Relaxed structures: HfPt6Cu

One point defect at a time was put into HfPt6Cu: Cu vacancy; Hf vacancy; H interstitial. The perfect cell has 32 atoms. Its lattice was held, and the atoms relaxed.

A neutral Cu vacancy in HfPt6Cu (P4/mmm), 32-atom cell, relaxed in r2SCAN:
{"group": "I4/mmm", "cell": {"a": 7.9, "c": 15.646}, "sites": [["Cu", "2b", 0, 0, 0.5], ["Cu", "4c", 0, 0.5, 0], ["Hf", "4d", 0, 0.5, 0.25], ["Hf", "4e", 0, 0, 0.249], ["Pt", "8f", 0.25, 0.25, 0.25], ["Pt", "8h", 0.2476, 0.2476, 0.5], ["Pt", "16n", 0, 0.2477, 0.1202], ["Pt", "16n", 0, 0.2509, 0.3775]]}

A neutral Cu vacancy in HfPt6Cu (P4/mmm), 32-atom cell, relaxed in PBEsol:
{"group": "I4/mmm", "cell": {"a": 7.854, "c": 15.568}, "sites": [["Cu", "2b", 0, 0, 0.5], ["Cu", "4c", 0, 0.5, 0], ["Hf", "4d", 0, 0.5, 0.25], ["Hf", "4e", 0, 0, 0.2489], ["Pt", "8f", 0.25, 0.25, 0.25], ["Pt", "8h", 0.2478, 0.2478, 0.5], ["Pt", "16n", 0, 0.2478, 0.1201], ["Pt", "16n", 0, 0.2508, 0.3777]]}

A neutral Hf vacancy in HfPt6Cu (P4/mmm), 32-atom cell, relaxed in r2SCAN:
{"group": "I4/mmm", "cell": {"a": 7.9, "c": 15.646}, "sites": [["Cu", "4d", 0, 0.5, 0.25], ["Cu", "4e", 0, 0, 0.2494], ["Hf", "2b", 0, 0, 0.5], ["Hf", "4c", 0, 0.5, 0], ["Pt", "8f", 0.25, 0.25, 0.25], ["Pt", "8h", 0.2451, 0.2451, 0], ["Pt", "16n", 0, 0.2454, 0.1267], ["Pt", "16n", 0, 0.2504, 0.3725]]}

A neutral Hf vacancy in HfPt6Cu (P4/mmm), 32-atom cell, relaxed in PBEsol:
{"group": "I4/mmm", "cell": {"a": 7.854, "c": 15.568}, "sites": [["Cu", "4d", 0, 0.5, 0.25], ["Cu", "4e", 0, 0, 0.2495], ["Hf", "2b", 0, 0, 0.5], ["Hf", "4c", 0, 0.5, 0], ["Pt", "8f", 0.25, 0.25, 0.25], ["Pt", "8h", 0.245, 0.245, 0], ["Pt", "16n", 0, 0.2455, 0.1268], ["Pt", "16n", 0, 0.2506, 0.3724]]}

A neutral H interstitial in HfPt6Cu (P4/mmm), 32-atom cell, relaxed in r2SCAN:
{"group": "Imm2", "cell": {"a": 7.9, "b": 15.646, "c": 7.9}, "sites": [["Cu", "4c", 0.2396, 0.5, 0.7401], ["Cu", "4c", 0.2484, 0.5, 0.2421], ["H", "2a", 0, 0, 0.2726], ["Hf", "8e", 0.2495, 0.2499, 0.7415], ["Pt", "2a", 0, 0, 0.4974], ["Pt", "2a", 0, 0, 0.9875], ["Pt", "2b", 0, 0.5, 0.4901], ["Pt", "2b", 0, 0.5, 0.9928], ["Pt", "4d", 0, 0.1226, 0.742], ["Pt", "4d", 0, 0.1238, 0.2404], ["Pt", "4d", 0, 0.2499, 0.9917], ["Pt", "4d", 0, 0.2499, 0.4915], ["Pt", "4d", 0, 0.377, 0.7416], ["Pt", "4d", 0, 0.3776, 0.2415], ["Pt", "8e", 0.2495, 0.3776, 0.4908], ["Pt", "8e", 0.2497, 0.3774, 0.9922]]}

A neutral H interstitial in HfPt6Cu (P4/mmm), 32-atom cell, relaxed in PBEsol:
{"group": "Imm2", "cell": {"a": 7.854, "b": 15.568, "c": 7.854}, "sites": [["Cu", "4c", 0.2405, 0.5, 0.7411], ["Cu", "4c", 0.2486, 0.5, 0.2422], ["H", "2a", 0, 0, 0.2613], ["Hf", "8e", 0.2493, 0.2498, 0.7419], ["Pt", "2a", 0, 0, 0.4962], ["Pt", "2a", 0, 0, 0.9888], ["Pt", "2b", 0, 0.5, 0.4906], ["Pt", "2b", 0, 0.5, 0.993], ["Pt", "4d", 0, 0.1223, 0.7421], ["Pt", "4d", 0, 0.1241, 0.2412], ["Pt", "4d", 0, 0.2499, 0.9919], ["Pt", "4d", 0, 0.2499, 0.4918], ["Pt", "4d", 0, 0.3772, 0.7419], ["Pt", "4d", 0, 0.3777, 0.2418], ["Pt", "8e", 0.2496, 0.3777, 0.4913], ["Pt", "8e", 0.2496, 0.3776, 0.9924]]}
